Cubic Cu4Cd3SnBi4 from first principles

This crystal was built from CuSnBi (F-43m) by replacing 75% of the Sn by Cd in an ordered pattern.

PBEsol: plane-wave DFT (VASP), gave the structure
MACE-MPA-0: machine-learned potential, relaxed for itself

Computing times, on virtual CPUs of a shared Intel Xeon server
Method | k-points | One run
PBEsol (VASP) | 5×5×5 | 3.2 min on 1 CPU
MS-PBEl (VASP) | 5×5×5 | 3.2 min on 6 CPUs
HSE06 (VASP) | 3×3×3 | 7 min on 16 CPUs
HSE12 (VASP) | 3×3×3 | 7.7 min on 16 CPUs
MACE-MPA-0 | n/a | under 1 s on 1 CPU
One run is the wall time to compute the 12-atom cell from scratch, at fixed geometry with those k-points, plus any analysis of its bands, orbitals and charges, which differs between methods.

The density of states is a broadened average over interpolated bands, and can be 20% or more from the value at the Fermi level itself.

data_Cu4Cd3SnBi4
_symmetry_space_group_name_H-M 'P-43m'
_symmetry_Int_Tables_number 215
_cell_length_a 6.459
_cell_length_b 6.459
_cell_length_c 6.459
_cell_angle_alpha 90
_cell_angle_beta 90
_cell_angle_gamma 90
loop_
_atom_site_label
_atom_site_fract_x
_atom_site_fract_y
_atom_site_fract_z
Cu1 0.2488 0.2488 0.7512
Cd1 0 0.5 0.5
Sn1 0 0 0
Bi1 0 0 0.5
Bi2 0.5 0.5 0.5

At 0 K, MACE-MPA-0 finds no imaginary vibration at the zone centre. In PBEsol it is unstable against its elements.

Method | Formation energy (eV/atom) | Volume per atom (Å³) | Bulk modulus (GPa) | Density of states within 0.4 eV of E_F (states/eV per atom)
PBEsol | 0.077 | 22.46 | n/a | 0.35
MACE-MPA-0 | 0.059 | 23.79 | 53 | n/a

It has no band gap in PBEsol, and the states at the Fermi level are mainly Bi p and Cu d.